Relaxed structures from a DFT study of Nb on Ge's site in GeSi (F-43m)

They can include metastable forms and reference structures, such as a clean host or a free molecule. Learned potentials proposed many of the starting structures, and made any amorphous part.

A periodic cell (Ge63NbSi64, atomic moments summing to 0.7 μB), relaxed in r2SCAN:
128
Lattice="-11.0936 0 11.0936 0 11.0936 11.0936 -11.0936 11.0936 0" pbc="T T T"
Ge -2.707 2.709 0.004
Nb -10.832 10.703 0.264
Ge -11.102 8.383 2.748
Ge -2.845 0.037 2.833
Ge -5.56 2.795 2.769
Ge -8.336 5.586 2.757
Ge -11.088 13.884 2.8
Si -4.159 4.166 4.158
Si -6.935 6.947 4.156
Si -9.688 9.751 4.15
Si -12.471 12.483 4.169
Ge -5.549 0.012 5.542
Ge -8.322 2.792 5.532
Ge -2.773 2.772 5.545
Ge -5.55 5.55 5.541
Ge -8.326 8.332 5.536
Ge -11.095 16.617 5.531
Ge -11.087 5.542 5.56
Ge -13.858 8.32 5.557
Ge -11.086 11.099 5.557
Si -6.933 4.165 6.931
Si -9.7 6.942 6.932
Si -4.162 6.935 6.928
Si -12.472 9.711 6.941
Si -6.933 9.712 6.929
Si -15.25 12.482 6.934
Si -9.695 12.486 6.942
Si -12.479 15.248 6.933
Ge -0.031 8.24 8.235
Ge -8.261 0.032 8.25
Ge -5.546 2.771 8.317
Ge -13.847 5.526 8.335
Ge -8.321 5.546 8.318
Ge -2.78 5.537 8.312
Ge -16.619 8.319 8.321
Ge -11.089 8.316 8.325
Ge -5.555 8.317 8.311
Ge -13.86 11.098 8.323
Ge -8.312 11.092 8.327
Ge -11.086 13.869 8.323
Ge -11.087 2.708 8.388
Si -9.696 4.153 9.708
Si -12.467 6.926 9.715
Si -6.934 6.932 9.706
Si -15.24 9.71 9.712
Si -9.702 9.707 9.709
Si -4.17 9.709 9.69
Si -18.016 12.482 9.713
Si -12.473 12.487 9.71
Si -6.924 12.482 9.713
Si -15.253 15.248 9.705
Si -9.699 15.258 9.711
Si -12.483 18.007 9.7
Ge -16.622 5.538 11.095
Ge -11.082 5.533 11.102
Ge -2.861 8.236 11.053
Ge -13.857 8.314 11.096
Ge -8.318 8.315 11.097
Ge -19.415 8.373 11.076
Ge -16.625 11.1 11.095
Ge -11.089 11.092 11.095
Ge -5.544 11.087 11.099
Ge -19.386 13.882 11.096
Ge -13.859 13.87 11.095
Ge -8.314 13.868 11.097
Ge -16.655 16.618 11.089
Ge -11.09 16.642 11.093
Si -12.476 4.153 12.488
Si -15.251 6.939 12.483
Si -9.698 6.926 12.485
Si -18.025 9.746 12.494
Si -12.474 9.706 12.483
Si -6.933 9.704 12.483
Si -15.24 12.486 12.486
Si -9.705 12.485 12.48
Si -4.176 12.502 12.479
Si -20.747 12.55 12.534
Si -18.011 15.245 12.493
Si -12.472 15.258 12.483
Si -6.946 15.279 12.479
Si -15.29 17.979 12.488
Si -9.722 18.074 12.452
Si -12.741 20.737 12.516
Ge -13.864 5.546 13.864
Ge -16.643 8.33 13.861
Ge -11.087 8.313 13.867
Ge -13.856 11.094 13.872
Ge -8.319 11.093 13.865
Ge -19.349 11.163 13.921
Ge -16.608 13.874 13.885
Ge -11.088 13.869 13.87
Ge -19.405 16.629 13.872
Ge -13.851 16.645 13.874
Ge -16.643 19.404 13.87
Si -6.937 12.491 15.246
Si -9.705 15.277 15.241
Si -12.477 6.932 15.251
Si -15.252 9.713 15.253
Si -9.701 9.704 15.252
Si -17.955 12.501 15.319
Si -12.47 12.483 15.261
Si -20.784 15.247 15.267
Si -15.223 15.258 15.277
Si -18.019 18.016 15.26
Si -12.468 18.046 15.254
Si -15.276 20.789 15.282
Ge -13.871 8.318 16.632
Ge -11.084 11.087 16.641
Ge -19.408 19.403 16.636
Ge -16.586 11.096 16.691
Ge -19.389 13.873 16.665
Ge -13.846 13.858 16.667
Ge -16.623 16.638 16.652
Si -12.491 9.709 18.017
Si -9.706 12.501 18.012
Si -20.789 17.98 17.991
Si -15.23 18.014 18.042
Si -17.995 20.788 18.004
Si -15.192 12.467 18.086
Si -12.452 15.222 18.066
Si -17.998 15.255 18.052
Ge -16.609 13.858 19.433
Ge -19.4 16.641 19.423
Ge -13.794 11.096 19.485
Si -20.754 20.73 20.556
Si -15.209 15.223 20.825
Si -18.012 18.038 20.803
Si -12.305 12.302 20.981

A periodic cell (Ge63NbSi64, atomic moments summing to 0.6 μB), relaxed in r2SCAN:
128
Lattice="-11.0936 0 11.0936 0 11.0936 11.0936 -11.0936 11.0936 0" pbc="T T T"
Ge -5.539 5.537 0.006
Ge -2.798 0.029 2.802
Ge -5.546 2.773 2.776
Ge -8.318 5.543 2.776
Ge -2.774 5.555 2.78
Si -4.159 4.165 4.162
Si -6.932 6.938 4.159
Si -9.709 9.71 4.152
Si -12.471 12.491 4.168
Ge -8.319 2.772 5.549
Ge -5.546 5.548 5.548
Ge -13.863 8.318 5.543
Ge -8.318 8.326 5.543
Ge -11.093 11.088 5.546
Ge -5.543 11.093 5.548
Ge -13.865 13.869 5.549
Ge -8.321 13.865 5.543
Ge -11.097 16.634 5.548
Ge -11.088 5.541 5.55
Ge -16.64 11.096 5.552
Si -6.932 4.164 6.934
Si -9.704 6.939 6.928
Si -4.157 6.938 6.935
Si -12.48 9.707 6.934
Si -6.93 9.709 6.934
Si -15.253 12.486 6.935
Si -9.704 12.478 6.931
Si -12.48 15.254 6.938
Ge -8.297 0.025 8.305
Ge -11.086 2.806 8.303
Ge -13.866 5.551 8.32
Ge -8.314 5.557 8.316
Ge -16.639 8.316 8.322
Ge -11.091 8.318 8.318
Ge -5.54 8.325 8.323
Ge -13.867 11.094 8.318
Ge -8.317 11.092 8.321
Ge -16.638 13.868 8.322
Ge -11.091 13.861 8.318
Ge -5.541 13.866 8.324
Ge -13.866 16.639 8.321
Ge -8.314 16.628 8.319
Ge -11.089 19.376 8.303
Si -9.7 4.178 9.703
Si -12.479 6.939 9.707
Si -6.927 6.939 9.706
Si -15.251 9.707 9.705
Si -9.704 9.707 9.706
Si -4.153 9.709 9.716
Si -18.02 12.491 9.717
Si -12.478 12.479 9.707
Si -6.927 12.479 9.707
Si -9.702 15.246 9.706
Si -15.25 15.254 9.707
Si -12.475 18.014 9.713
Ge -13.882 2.804 11.101
Ge -8.303 2.802 11.09
Ge -5.549 5.539 11.089
Ge -11.09 5.554 11.095
Ge -13.867 8.32 11.095
Ge -8.317 8.32 11.093
Ge -16.638 11.089 11.093
Ge -11.09 11.091 11.095
Ge -5.546 11.089 11.098
Ge -13.866 13.862 11.093
Ge -8.314 13.861 11.095
Ge -11.09 16.625 11.095
Ge -13.891 19.374 11.095
Ge -8.281 19.367 11.094
Nb -11.101 22.075 11.093
Si -12.483 4.179 12.486
Si -15.254 6.937 12.482
Si -9.702 6.939 12.484
Si -18.028 9.706 12.476
Si -12.479 9.708 12.482
Si -6.932 9.705 12.485
Si -15.253 12.479 12.481
Si -9.703 12.479 12.482
Si -4.164 12.491 12.475
Si -20.795 12.554 12.487
Si -12.479 15.246 12.483
Si -18.021 15.267 12.483
Si -6.932 15.253 12.483
Si -15.27 18.001 12.483
Si -9.704 18.015 12.477
Si -12.58 20.721 12.578
Ge -11.099 2.803 13.885
Ge -16.638 8.324 13.868
Ge -11.092 8.32 13.87
Ge -19.419 11.1 13.855
Ge -13.864 11.092 13.869
Ge -8.316 11.093 13.871
Ge -16.642 13.865 13.864
Ge -11.089 13.861 13.871
Ge -19.409 16.644 13.872
Ge -13.867 16.629 13.869
Ge -16.634 19.411 13.868
Ge -11.09 19.376 13.89
Si -12.478 6.939 15.26
Si -15.248 9.708 15.258
Si -9.701 9.706 15.256
Si -18.026 12.48 15.251
Si -12.478 12.479 15.258
Si -6.931 12.483 15.257
Si -15.255 15.249 15.257
Si -20.799 15.268 15.261
Si -9.703 15.253 15.255
Si -18.024 18.034 15.257
Si -12.479 18.004 15.268
Si -15.262 20.804 15.266
Ge -13.859 8.325 16.649
Ge -11.088 11.09 16.642
Ge -13.863 13.865 16.645
Ge -16.638 16.641 16.64
Ge -19.413 19.411 16.648
Si -12.468 9.71 18.038
Si -15.248 12.48 18.032
Si -9.712 12.489 18.026
Si -18.021 15.248 18.022
Si -12.48 15.267 18.021
Si -20.797 18.004 18.015
Si -15.252 18.031 18.024
Si -18.019 20.803 18.024
Ge -13.857 11.098 19.425
Si -20.7 20.715 20.72
Si -12.485 12.559 20.794
Si -15.256 15.266 20.801
Si -18.002 17.998 20.799

A periodic cell (Ge26NbSi27, atomic moments summing to 0.6 μB), relaxed in r2SCAN:
54
Lattice="-8.3202 0 8.3202 0 8.3202 8.3202 -8.3202 8.3202 0" pbc="T T T"
Ge -2.797 0.03 2.798
Ge -5.549 2.788 2.774
Si -6.954 6.949 4.133
Si -4.164 4.187 4.156
Si -9.706 9.726 4.163
Ge -5.525 0.028 5.525
Ge -2.779 2.788 5.54
Ge -0.009 5.506 5.511
Ge -5.545 5.587 5.526
Ge -8.327 8.324 5.539
Ge -5.548 11.09 5.548
Ge -8.304 2.782 5.561
Ge -11.089 5.545 5.551
Si -6.924 4.206 6.912
Si -9.708 6.945 6.932
Si -4.154 6.95 6.935
Si -12.477 9.726 6.933
Si -6.933 9.704 6.929
Si -9.704 12.475 6.937
Ge -11.076 2.777 8.34
Ge -5.534 2.818 8.289
Ge -2.814 5.504 8.307
Ge -8.32 5.558 8.32
Ge -11.101 8.325 8.313
Ge -5.543 8.325 8.323
Ge -8.324 11.078 8.316
Ge -5.508 13.81 8.313
Nb -8.237 16.409 8.402
Si -9.726 4.205 9.718
Si -12.501 6.949 9.688
Si -6.934 6.946 9.706
Si -9.71 9.704 9.708
Si -4.165 9.726 9.707
Si -15.294 9.851 9.666
Si -12.497 12.469 9.712
Si -6.942 12.473 9.696
Si -9.844 15.148 9.815
Ge -8.348 2.82 11.108
Ge -11.11 5.587 11.099
Ge -5.551 5.551 11.09
Ge -13.901 8.349 11.056
Ge -8.317 8.323 11.098
Ge -11.094 11.09 11.091
Ge -8.33 13.815 11.121
Si -9.703 6.951 12.492
Si -12.481 9.718 12.48
Si -6.936 9.724 12.478
Si -15.247 12.471 12.467
Si -9.711 12.451 12.51
Si -12.479 15.254 12.483
Ge -11.064 8.347 13.899
Si -15.138 15.143 15.128
Si -9.617 9.742 15.344
Si -12.443 12.445 15.25

A periodic cell (Ge63NbSi64, atomic moments summing to 0.6 μB), relaxed in r2SCAN:
128
Lattice="-11.0936 0 11.0936 0 11.0936 11.0936 -11.0936 11.0936 0" pbc="T T T"
Ge -5.539 5.532 0.005
Ge -8.345 11.092 2.747
Ge -2.801 0.021 2.805
Ge -0.013 2.819 2.804
Si -9.723 9.704 4.146
Si -4.162 4.165 4.158
Si -6.936 6.938 4.156
Si -12.476 12.488 4.167
Ge -2.778 2.775 5.547
Ge -5.549 5.549 5.544
Ge -0.004 5.546 5.549
Ge -8.326 8.326 5.535
Ge -2.774 8.324 5.548
Ge -11.094 11.091 5.544
Ge -5.547 11.086 5.546
Ge -8.327 13.862 5.539
Si -6.936 4.165 6.931
Si -9.711 6.942 6.925
Si -4.161 6.937 6.932
Si -12.482 9.708 6.93
Si -6.938 9.704 6.93
Si -15.259 12.48 6.929
Si -9.708 12.479 6.931
Si -12.484 15.254 6.932
Ge -8.29 0.02 8.296
Ge -11.089 2.786 8.316
Ge -5.547 2.775 8.316
Ge -13.863 5.54 8.324
Ge -2.776 5.546 8.318
Ge -8.318 5.563 8.311
Ge -11.095 8.322 8.319
Ge -5.546 8.323 8.318
Ge -13.872 11.091 8.315
Ge -8.319 11.092 8.318
Ge -2.751 11.088 8.344
Ge -11.099 13.861 8.316
Ge -5.537 13.86 8.326
Ge -8.316 16.62 8.314
Ge -11.094 19.368 8.289
Si -9.701 4.179 9.695
Si -12.48 6.935 9.707
Si -6.932 6.94 9.706
Si -15.256 9.707 9.704
Si -9.706 9.709 9.705
Si -4.157 9.703 9.711
Si -18.019 12.488 9.712
Si -12.484 12.476 9.703
Si -6.932 12.479 9.707
Si -9.707 15.242 9.703
Si -15.255 15.253 9.703
Si -12.478 18.012 9.709
Ge -13.872 2.787 11.098
Ge -8.289 2.82 11.08
Ge -11.094 5.547 11.094
Ge -5.547 5.545 11.088
Ge -13.868 8.322 11.092
Ge -8.32 8.322 11.094
Ge -16.642 11.09 11.093
Ge -11.094 11.092 11.093
Ge -5.543 11.091 11.093
Ge -13.871 13.861 11.089
Ge -8.319 13.861 11.095
Ge -11.095 16.623 11.093
Ge -13.901 19.367 11.092
Ge -8.291 19.362 11.082
Nb -11.041 22.053 11.147
Si -12.492 4.178 12.485
Si -15.259 6.94 12.477
Si -9.709 6.937 12.479
Si -18.038 9.704 12.465
Si -12.482 9.709 12.481
Si -6.931 9.709 12.48
Si -15.256 12.478 12.479
Si -9.706 12.476 12.482
Si -4.164 12.487 12.477
Si -20.792 12.603 12.488
Si -12.484 15.242 12.48
Si -6.934 15.25 12.482
Si -18.014 15.274 12.479
Si -15.273 18 12.485
Si -9.71 18.01 12.474
Si -12.591 20.714 12.572
Ge -8.322 5.549 13.867
Ge -13.874 5.563 13.871
Ge -16.649 8.325 13.861
Ge -11.093 8.322 13.868
Ge -13.868 11.092 13.868
Ge -8.318 11.09 13.87
Ge -16.647 13.863 13.86
Ge -11.092 13.861 13.869
Ge -5.55 13.864 13.871
Ge -13.874 16.621 13.87
Ge -8.32 16.637 13.866
Ge -16.643 19.409 13.867
Ge -11.104 19.364 13.889
Si -15.256 9.704 15.249
Si -18.037 12.477 15.242
Si -12.479 6.94 15.257
Si -9.707 9.709 15.256
Si -12.48 12.478 15.256
Si -6.93 12.474 15.258
Si -15.258 15.237 15.261
Si -20.803 15.273 15.267
Si -9.704 15.25 15.253
Si -18.027 18.024 15.255
Si -12.486 17.991 15.273
Si -15.262 20.792 15.265
Ge -11.094 11.091 16.644
Ge -8.318 13.864 16.638
Ge -16.64 16.632 16.641
Ge -11.089 16.627 16.646
Ge -19.414 19.409 16.639
Ge -13.865 19.404 16.642
Ge -16.64 22.176 16.643
Ge -13.861 13.86 16.651
Si -12.475 9.703 18.032
Si -15.243 12.473 18.038
Si -9.71 12.486 18.025
Si -18.02 15.237 18.022
Si -12.474 15.255 18.03
Si -20.795 18.001 18.011
Si -15.25 18.017 18.029
Si -18.017 20.792 18.021
Ge -16.636 19.402 19.414
Si -20.706 20.712 20.697
Si -12.452 12.513 20.831
Si -15.252 15.255 20.807
Si -18.003 17.989 20.794

A periodic cell (Ge26NbSi27, charge +1), relaxed in HSE06:
54
Lattice="-8.3202 0 8.3202 0 8.3202 8.3202 -8.3202 8.3202 0" pbc="T T T"
Nb -7.864 7.775 0.459
Ge -2.847 0.07 2.82
Ge -0.046 2.836 2.791
Si -4.182 4.198 4.138
Si -6.955 6.976 4.128
Si -9.71 9.733 4.166
Ge -5.5 0.07 5.472
Ge -2.796 2.8 5.522
Ge -0.06 5.503 5.458
Ge -5.57 5.58 5.514
Ge -8.333 8.334 5.541
Ge -8.323 2.69 5.639
Ge -11.083 5.537 5.559
Ge -5.546 11.094 5.553
Si -6.95 4.194 6.9
Si -9.709 6.948 6.931
Si -4.178 6.972 6.894
Si -12.472 9.733 6.928
Si -6.941 9.718 6.928
Si -9.718 12.482 6.919
Ge -11.002 2.689 8.324
Ge -5.527 2.836 8.269
Ge -2.862 5.5 8.255
Ge -8.326 5.554 8.314
Ge -11.098 8.334 8.307
Ge -5.554 8.326 8.312
Ge -8.337 11.096 8.304
Si -9.738 4.195 9.693
Si -12.509 6.977 9.687
Si -6.945 6.952 9.695
Si -9.712 9.718 9.7
Si -4.189 9.748 9.686
Si -15.297 9.888 9.66
Si -12.493 12.471 9.722
Si -6.967 12.514 9.674
Si -9.956 15.222 9.73
Ge -11.124 5.581 11.072
Ge -5.562 5.554 11.079
Ge -8.328 8.326 11.086
Ge -13.889 8.379 11.07
Ge -11.088 11.095 11.094
Ge -5.572 11.138 11.07
Ge -8.356 13.889 11.079
Si -9.745 6.973 12.464
Si -12.444 9.726 12.516
Si -6.957 9.748 12.454
Si -9.706 12.441 12.525
Si -15.239 12.472 12.468
Si -12.477 15.227 12.483
Ge -11.004 8.364 13.959
Si -15.226 15.224 15.006
Si -12.435 12.439 15.257
Si -9.409 9.463 15.557
Ge -13.881 13.891 16.609

A periodic cell (Ge26NbSi27, net moment 1 μB), relaxed in HSE06:
54
Lattice="-8.3202 0 8.3202 0 8.3202 8.3202 -8.3202 8.3202 0" pbc="T T T"
Ge -2.754 2.733 0.038
Nb -8.215 8.061 0.162
Ge -2.823 0.023 2.839
Ge -0.036 2.807 2.819
Ge -2.804 5.56 2.798
Ge -5.587 8.343 2.758
Si -6.964 6.941 4.147
Si -4.182 4.165 4.176
Si -9.717 9.715 4.193
Ge -5.567 5.563 5.542
Ge -8.345 13.825 5.546
Ge -5.542 0.018 5.561
Ge -8.325 2.748 5.594
Ge -2.793 2.775 5.569
Ge -8.34 8.304 5.56
Ge -2.752 8.341 5.608
Ge -5.559 11.069 5.569
Si -6.944 4.183 6.935
Si -4.174 6.937 6.943
Si -9.723 6.923 6.952
Si -12.487 9.713 6.964
Si -6.947 9.686 6.951
Si -9.718 12.469 6.964
Ge -5.544 2.809 8.318
Ge -8.337 5.535 8.343
Ge -2.828 5.504 8.324
Ge -11.112 8.303 8.338
Ge -5.56 8.301 8.344
Ge -8.341 11.06 8.337
Ge -5.518 13.787 8.333
Si -9.74 4.177 9.737
Si -12.516 6.931 9.713
Si -6.949 6.923 9.729
Si -9.724 9.685 9.732
Si -4.184 9.706 9.726
Si -15.292 9.846 9.707
Si -12.504 12.468 9.736
Si -6.955 12.454 9.714
Si -9.875 15.158 9.835
Ge -8.334 8.297 11.122
Ge -11.108 11.074 11.111
Ge -5.568 11.084 11.117
Ge -8.342 13.811 11.127
Ge -13.882 13.86 11.122
Si -9.728 6.934 12.517
Si -12.487 9.695 12.504
Si -6.956 9.704 12.501
Si -9.714 12.434 12.523
Si -15.262 12.466 12.504
Si -12.495 15.241 12.524
Ge -11.098 13.836 13.892
Si -15.159 15.138 15.172
Si -12.448 12.416 15.279
Si -9.61 9.679 15.381

A periodic cell (Ge26NbSi27, charge -1, net moment 2 μB), relaxed in HSE06:
54
Lattice="-8.3202 0 8.3202 0 8.3202 8.3202 -8.3202 8.3202 0" pbc="T T T"
Ge -5.526 5.528 0.004
Ge -2.779 0.007 2.781
Ge -8.319 5.53 2.793
Si -6.928 6.955 4.147
Si -4.161 4.175 4.159
Si -9.702 9.72 4.155
Ge -5.54 0.007 5.541
Ge -2.771 2.775 5.547
Ge -0.005 5.531 5.529
Ge -5.55 5.562 5.546
Ge -8.322 8.321 5.545
Si -6.93 4.165 6.926
Si -9.708 6.934 6.932
Si -4.149 6.954 6.924
Si -12.483 9.72 6.936
Si -6.927 9.714 6.928
Si -9.704 12.485 6.935
Ge -5.551 2.773 8.326
Ge -8.319 5.54 8.322
Ge -2.792 5.53 8.313
Ge -11.096 8.321 8.319
Ge -5.542 8.32 8.322
Ge -8.319 11.088 8.32
Nb -8.307 16.514 8.332
Si -9.713 4.163 9.712
Si -6.931 6.935 9.709
Si -12.491 6.954 9.714
Si -15.251 9.741 9.709
Si -9.712 9.715 9.714
Si -4.155 9.721 9.705
Si -12.493 12.477 9.686
Si -6.937 12.488 9.705
Si -9.779 15.182 9.773
Ge -11.092 5.562 11.092
Ge -8.318 8.32 11.098
Ge -13.864 8.364 11.095
Ge -16.631 11.095 11.09
Ge -11.097 11.107 11.098
Ge -5.55 11.096 11.092
Ge -13.862 13.861 11.099
Si -9.715 6.955 12.493
Si -12.478 9.716 12.483
Si -6.938 9.722 12.487
Si -15.273 12.478 12.47
Si -9.686 12.477 12.494
Si -12.48 15.278 12.481
Ge -11.091 8.366 13.87
Ge -13.862 11.107 13.864
Ge -8.334 11.091 13.874
Ge -11.098 13.86 13.863
Si -15.184 15.18 15.184
Si -9.7 9.729 15.261
Si -12.465 12.475 15.274
Ge -11.087 11.09 16.63

A periodic cell (Ge26NbSi27, charge -3), relaxed in HSE06:
54
Lattice="-8.3202 0 8.3202 0 8.3202 8.3202 -8.3202 8.3202 0" pbc="T T T"
Ge -2.76 5.532 2.778
Si -6.922 6.916 4.148
Si -9.701 9.699 4.144
Si -4.15 4.145 4.169
Ge -8.314 8.298 5.538
Ge -5.538 5.532 5.563
Ge -11.086 11.057 5.558
Ge -8.29 13.843 5.579
Si -6.92 4.13 6.94
Si -9.704 6.915 6.937
Si -4.122 6.917 6.945
Si -12.5 9.696 6.94
Si -6.919 9.687 6.938
Si -9.703 12.463 6.937
Nb -8.323 0.077 8.315
Ge -8.312 5.516 8.329
Ge -11.104 8.297 8.326
Ge -5.516 8.298 8.332
Ge -8.311 11.07 8.329
Ge -5.568 13.851 8.307
Ge -13.846 11.081 8.362
Ge -11.051 13.849 8.354
Si -9.701 4.13 9.719
Si -12.496 6.917 9.715
Si -6.92 6.917 9.72
Si -9.703 9.687 9.721
Si -4.122 9.699 9.717
Si -12.469 12.49 9.693
Si -6.922 12.464 9.72
Si -9.631 15.245 9.664
Si -15.206 9.719 9.758
Ge -13.845 8.33 11.117
Ge -8.309 8.298 11.123
Ge -16.603 11.081 11.114
Ge -11.089 11.092 11.105
Ge -5.537 11.059 11.102
Ge -8.331 13.847 11.082
Ge -13.838 13.858 11.121
Ge -11.042 16.585 11.064
Si -9.698 6.916 12.515
Si -12.473 9.697 12.487
Si -6.923 9.702 12.516
Si -15.265 12.488 12.487
Si -9.685 12.494 12.482
Si -12.475 15.323 12.485
Ge -11.098 8.333 13.862
Ge -13.857 11.092 13.87
Ge -8.342 11.098 13.856
Ge -11.109 13.863 13.854
Ge -13.9 16.586 13.915
Si -9.754 9.753 15.203
Si -12.483 12.495 15.278
Si -15.307 15.244 15.316
Ge -11.105 11.096 16.615

A periodic cell (Ge26NbSi27, charge -2, net moment 1 μB), relaxed in HSE06:
54
Lattice="-8.3202 0 8.3202 0 8.3202 8.3202 -8.3202 8.3202 0" pbc="T T T"
Ge -2.766 5.54 2.778
Ge -8.309 11.094 2.807
Si -6.916 6.933 4.15
Si -4.152 4.151 4.169
Si -9.706 9.69 4.152
Ge -8.311 8.302 5.545
Ge -5.54 5.541 5.557
Ge -11.09 11.06 5.556
Ge -8.32 13.844 5.561
Si -6.921 4.139 6.939
Si -9.701 6.918 6.936
Si -4.136 6.927 6.942
Si -12.492 9.691 6.937
Si -6.92 9.697 6.939
Si -9.707 12.466 6.94
Nb -8.304 0.042 8.328
Ge -8.313 5.52 8.329
Ge -11.093 8.303 8.326
Ge -5.529 8.302 8.332
Ge -13.857 11.071 8.345
Ge -8.311 11.078 8.329
Ge -2.771 11.072 8.309
Ge -11.082 13.841 8.341
Ge -5.537 13.841 8.312
Si -9.706 4.139 9.716
Si -12.488 6.929 9.714
Si -6.923 6.918 9.72
Si -9.702 9.697 9.72
Si -4.133 9.693 9.721
Si -12.487 12.476 9.693
Si -6.917 12.471 9.716
Si -9.66 15.201 9.678
Si -15.224 9.751 9.781
Ge -13.838 8.347 11.113
Ge -8.312 8.301 11.113
Ge -11.087 11.101 11.101
Ge -5.536 11.062 11.101
Ge -8.309 13.849 11.094
Ge -13.845 13.856 11.118
Ge -11.052 16.583 11.069
Si -9.71 6.932 12.506
Si -12.468 9.713 12.491
Si -6.92 9.692 12.507
Si -15.267 12.488 12.491
Si -9.679 12.492 12.483
Si -12.474 15.305 12.488
Ge -8.322 11.097 13.849
Ge -11.101 8.345 13.87
Ge -13.856 11.098 13.874
Ge -11.099 13.859 13.857
Ge -13.893 16.583 13.911
Si -9.721 9.755 15.2
Si -12.456 12.477 15.278
Si -15.286 15.191 15.293

A periodic cell (Ge26NbSi27, charge +1), relaxed in DD-RSH-CAM:
54
Lattice="-8.3202 0 8.3202 0 8.3202 8.3202 -8.3202 8.3202 0" pbc="T T T"
Ge -2.683 2.686 0.013
Nb -7.861 7.763 0.461
Ge -5.574 2.828 2.748
Ge -2.848 0.072 2.822
Ge -0.046 2.834 2.791
Si -4.178 4.193 4.142
Si -6.957 6.979 4.125
Si -9.708 9.732 4.166
Ge -5.498 0.073 5.471
Ge -2.791 2.797 5.526
Ge -0.062 5.501 5.457
Ge -5.569 5.581 5.506
Ge -8.333 8.335 5.542
Ge -8.313 2.688 5.638
Ge -11.083 5.541 5.559
Ge -5.549 11.097 5.552
Si -6.945 4.199 6.902
Si -9.709 6.949 6.931
Si -4.184 6.971 6.897
Si -12.471 9.731 6.929
Si -6.94 9.719 6.927
Si -9.716 12.482 6.922
Ge -5.527 2.833 8.269
Ge -2.863 5.498 8.253
Ge -8.326 5.555 8.314
Ge -11.097 8.335 8.307
Ge -5.56 8.325 8.314
Ge -8.336 11.095 8.304
Si -9.737 4.2 9.697
Si -6.945 6.948 9.695
Si -12.512 6.98 9.684
Si -9.713 9.719 9.7
Si -4.197 9.745 9.69
Si -15.303 9.88 9.655
Si -12.497 12.473 9.723
Si -6.972 12.52 9.67
Si -9.958 15.225 9.726
Ge -11.132 5.582 11.073
Ge -5.562 5.556 11.078
Ge -8.326 8.326 11.081
Ge -13.887 8.385 11.072
Ge -11.088 11.096 11.092
Ge -8.362 13.888 11.081
Si -6.953 9.746 12.446
Si -9.741 6.972 12.459
Si -12.439 9.728 12.522
Si -9.709 12.438 12.53
Si -15.238 12.474 12.464
Si -12.479 15.226 12.481
Ge -10.999 8.358 13.963
Si -15.23 15.226 15.005
Si -12.429 12.437 15.254
Si -9.401 9.461 15.565
Ge -13.88 13.89 16.604

A periodic cell (Ge26NbSi27, net moment 1 μB), relaxed in DD-RSH-CAM:
54
Lattice="-8.3202 0 8.3202 0 8.3202 8.3202 -8.3202 8.3202 0" pbc="T T T"
Ge -2.748 2.727 0.035
Nb -8.206 8.049 0.171
Ge -2.824 0.027 2.838
Ge -0.039 2.806 2.817
Ge -2.805 5.562 2.798
Si -6.964 6.943 4.143
Si -4.181 4.166 4.176
Si -9.716 9.715 4.194
Ge -5.568 5.566 5.541
Ge -8.347 13.826 5.547
Ge -5.544 0.021 5.563
Ge -8.328 2.742 5.598
Ge -2.792 2.775 5.569
Ge -8.338 8.302 5.561
Ge -2.746 8.349 5.614
Ge -5.558 11.069 5.569
Si -6.945 4.183 6.932
Si -4.173 6.94 6.94
Si -9.723 6.923 6.952
Si -12.485 9.713 6.965
Si -6.946 9.686 6.95
Si -9.717 12.468 6.965
Ge -5.546 2.808 8.315
Ge -8.337 5.534 8.343
Ge -2.828 5.505 8.321
Ge -11.111 8.301 8.339
Ge -5.56 8.299 8.344
Ge -8.34 11.057 8.337
Ge -5.519 13.788 8.331
Si -9.742 4.178 9.736
Si -12.519 6.932 9.713
Si -6.949 6.922 9.729
Si -9.724 9.685 9.734
Si -4.185 9.708 9.724
Si -15.301 9.845 9.697
Si -12.505 12.468 9.734
Si -6.956 12.456 9.712
Si -9.876 15.163 9.831
Ge -13.912 8.347 11.072
Ge -8.334 8.296 11.123
Ge -11.108 11.075 11.111
Ge -5.569 11.086 11.116
Ge -8.343 13.814 11.122
Ge -13.882 13.859 11.122
Si -9.73 6.937 12.519
Si -12.488 9.694 12.503
Si -6.957 9.705 12.501
Si -9.712 12.434 12.524
Si -15.264 12.466 12.504
Si -12.496 15.243 12.524
Ge -11.098 13.835 13.891
Si -15.163 15.143 15.174
Si -12.445 12.414 15.28
Si -9.592 9.664 15.398

A periodic cell (Ge26NbSi27, charge -1, net moment 2 μB), relaxed in DD-RSH-CAM:
54
Lattice="-8.3202 0 8.3202 0 8.3202 8.3202 -8.3202 8.3202 0" pbc="T T T"
Ge -5.528 5.53 0.005
Ge -2.778 0.009 2.78
Ge -8.319 5.532 2.791
Si -6.927 6.957 4.145
Si -4.161 4.176 4.159
Si -9.701 9.72 4.156
Ge -5.542 0.01 5.543
Ge -2.771 2.775 5.547
Ge -0.006 5.532 5.53
Ge -5.55 5.563 5.546
Ge -8.321 8.32 5.545
Si -6.93 4.164 6.925
Si -9.708 6.933 6.933
Si -4.148 6.956 6.923
Si -12.482 9.72 6.937
Si -6.926 9.714 6.928
Si -9.703 12.485 6.936
Ge -5.554 2.77 8.326
Ge -8.319 5.538 8.321
Ge -2.79 5.531 8.311
Ge -11.096 8.32 8.319
Ge -5.542 8.319 8.322
Ge -8.319 11.087 8.321
Nb -8.306 16.503 8.333
Si -9.714 4.163 9.712
Si -6.931 6.934 9.709
Si -12.493 6.956 9.715
Si -15.26 9.733 9.7
Si -9.712 9.715 9.714
Si -4.156 9.722 9.704
Si -12.494 12.477 9.684
Si -6.937 12.488 9.704
Si -9.777 15.185 9.77
Ge -11.092 5.563 11.092
Ge -8.318 8.319 11.098
Ge -13.867 8.369 11.092
Ge -16.631 11.092 11.087
Ge -11.097 11.108 11.098
Ge -5.55 11.096 11.092
Ge -13.861 13.861 11.099
Si -9.716 6.957 12.494
Si -12.478 9.718 12.483
Si -6.939 9.723 12.486
Si -15.275 12.478 12.469
Si -9.685 12.477 12.495
Si -12.48 15.28 12.481
Ge -11.088 8.37 13.873
Ge -13.863 11.108 13.864
Ge -8.335 11.087 13.878
Ge -11.098 13.861 13.862
Si -15.186 15.184 15.186
Si -9.69 9.72 15.272
Si -12.464 12.475 15.276
Ge -11.083 11.086 16.629
